Relaxed structures: BaTiO3

Hydrostatic pressure was applied to BaTiO3. The atoms and the lattice relaxed at each pressure.

BaTiO3 (R3m), at 5 GPa, relaxed in PBE (VASP):
{"group": "R3m", "cell": {"a": 5.67, "c": 6.97}, "sites": [["Ba", "3a", 0, 0, 0.9999], ["O", "9b", 0.169, 0.338, 0.3197], ["Ti", "3a", 0, 0, 0.5122]]}

BaTiO3 (R3m), at 10 GPa, relaxed in PBE (VASP):
{"group": "R3m", "cell": {"a": 5.609, "c": 6.879}, "sites": [["Ba", "3a", 0, 0, 0.9977], ["O", "9b", 0.1679, 0.3358, 0.3223], ["Ti", "3a", 0, 0, 0.5064]]}

BaTiO3 (R3m), at 15 GPa, relaxed in PBE (VASP):
{"group": "R3m", "cell": {"a": 5.559, "c": 6.809}, "sites": [["Ba", "3a", 0, 0, 0.9955], ["O", "9b", 0.167, 0.334, 0.3256], ["Ti", "3a", 0, 0, 0.4989]]}
